Relaxed structures: CuInTe2

In CuInTe2, a fraction x of the Cu atoms was replaced by Li. Every composition used one cell of 8 atoms with 2 of these sites, and the atoms and the lattice relaxed.

LiCuIn2Te4 (I-4), relaxed in PBEsol:
{"group": "I-4", "cell": {"a": 6.254, "c": 12.606}, "sites": [["Cu", "2c", 0, 0.5, 0.25], ["In", "2b", 0, 0, 0.5], ["In", "2d", 0, 0.5, 0.75], ["Li", "2a", 0, 0, 0], ["Te", "8g", 0.225, 0.7399, 0.1294]]}
